Relaxed structures: TiSiO4

Biaxial strain was applied to TiSiO4 in the (001) plane. Positive strain is tensile. Indices refer to the conventional cell of the ordered crystal (C2). On the hexagonal axes of the simpler crystal in which O and Si aren't told apart, (001) is of the type {0001}. The atoms and the rest of the lattice relaxed, so that the only stress is the imposed one.

TiSiO4 (C2), +0.5% biaxial strain in the (001) plane, relaxed in PBEsol (VASP):
{"group": "C2", "cell": {"a": 5.626, "b": 9.745, "c": 9.042, "beta": 90.0}, "sites": [["O", "2a", 0, 0.6684, 0], ["O", "2b", 0, 0.3348, 0.5], ["O", "4c", 0.0003, 0.5083, 0.2361], ["O", "4c", 0.2355, 0.7454, 0.7611], ["O", "4c", 0.2381, 0.7447, 0.2381], ["Si", "4c", 0.0007, 0.6667, 0.1784], ["Ti", "4c", 0.0007, 0.3333, 0.3008]]}

TiSiO4 (C2), +1.5% biaxial strain in the (001) plane, relaxed in PBEsol (VASP):
{"group": "C2", "cell": {"a": 5.682, "b": 9.842, "c": 8.942, "beta": 90.0}, "sites": [["O", "2a", 0, 0.6675, 0], ["O", "2b", 0, 0.334, 0.5], ["O", "4c", 0.0006, 0.509, 0.2383], ["O", "4c", 0.2356, 0.7452, 0.7605], ["O", "4c", 0.2368, 0.7451, 0.2391], ["Si", "4c", 0.0004, 0.6667, 0.1805], ["Ti", "4c", 0.0005, 0.3333, 0.2989]]}

TiSiO4 (C2), +1.5% biaxial strain in the (001) plane, other dimensions held, relaxed in PBEsol (VASP):
{"group": "C2", "cell": {"a": 5.682, "b": 9.842, "c": 9.092, "beta": 90.0}, "sites": [["O", "2a", 0, 0.6666, 0], ["O", "2b", 0, 0.3333, 0.5], ["O", "4c", 0.0002, 0.509, 0.2378], ["O", "4c", 0.2363, 0.7456, 0.7622], ["O", "4c", 0.2368, 0.7455, 0.2376], ["Si", "4c", 0.0002, 0.6667, 0.1787], ["Ti", "4c", 0.0002, 0.3333, 0.3003]]}
